Relaxed structures: SrAg2ZrTe4

In SrAg2ZrTe4, every Te atom was replaced by S or Se. Each began in the structure of SrAg2ZrTe4, and the atoms and the lattice relaxed within its symmetry.

SrAg2ZrSe4 (Cmm2), held on the lattice of SrAg2ZrTe4, relaxed in PBE:
{"group": "Cmm2", "cell": {"a": 9.008, "b": 10.31, "c": 5.654}, "sites": [["Ag", "4c", 0.25, 0.25, 0.9676], ["Se", "4d", 0.2423, 0.5, 0.7502], ["Se", "4e", 0, 0.2023, 0.2239], ["Sr", "2b", 0, 0.5, 0.158], ["Zr", "2a", 0, 0, 0.9586]]}
